Crystal record: Nb2RuMo (Pmmm)

This crystal was built from Nb2WMo (Pmmm; itself made from Mo by substitution) by replacing W by Ru.

Method
Structure relaxed by r2SCAN in the program VASP. Relaxed separately: PBEsol (VASP).

Computing times, on virtual CPUs of a shared Intel Xeon server
Method | k-points | One run
r2SCAN (VASP) | 11×8×8 | 3.6 min on 1 CPU
PBEsol (VASP) | 11×8×8 | 80 s on 1 CPU
LAK (VASP) | 11×8×8 | 3.2 min on 1 CPU
HSE06 (VASP) | 10×8×8 | 31 min on 16 CPUs
One run is the wall time to compute the 4-atom cell from scratch, at fixed geometry with those k-points, plus any analysis of its bands, orbitals and charges, which differs between methods. HSE06 (VASP) takes its exact exchange from every second k-point along each axis.

The thermal expansion is from quasi-harmonic theory to first order, for the perfect crystal. Against 74 measured crystals, r2SCAN's mean coefficient was typically 10% off, and one time in ten 30% or more. PBEsol's was no worse, at 9% and 21%. The phonons were computed in supercells, with k-meshes of their own and a smearing of 0.3 eV. The learned potential's expansion is only a rough guide: typically 10% off PBEsol's, and at times a third or more. A metal's electrons add a small part, which the learned potential leaves out. The heat capacity is that of harmonic phonons and any free electrons at the static lattice, with the work of expansion. Against 65 measured crystals, the heat capacity in r2SCAN or PBEsol was typically 1.5% off, and one time in ten 5% or more.

Properties
Property | r2SCAN | PBEsol
Formation energy (eV/atom) | −0.120 | −0.093
Volume per atom (Å³) | 16.17 | 15.80
Mean linear thermal expansion coefficient at 300 K (10⁻⁶/K) | 6.36 | 6.39
Heat capacity at constant pressure at 300 K (J/(K·mol of atoms)) | 24.2 | 24.2

It has no band gap in r2SCAN, and the states at the Fermi level are mainly Mo d, Ru d and Nb d. It has none in HSE06 either. VdW-DF2 in the program VASP disagrees on the volume per atom, giving 17.41 Å³.

Stability
At 0 K, r2SCAN finds no imaginary vibration at the zone centre.

Structure
data_Nb2RuMo
_symmetry_space_group_name_H-M 'Pmmm'
_symmetry_Int_Tables_number 47
_cell_length_a 3.182
_cell_length_b 4.422
_cell_length_c 4.598
_cell_angle_alpha 90
_cell_angle_beta 90
_cell_angle_gamma 90
loop_
_atom_site_label
_atom_site_fract_x
_atom_site_fract_y
_atom_site_fract_z
Nb1 0 0 0
Nb2 0.5 0 0.5
Mo1 0.5 0.5 0
Ru1 0 0.5 0.5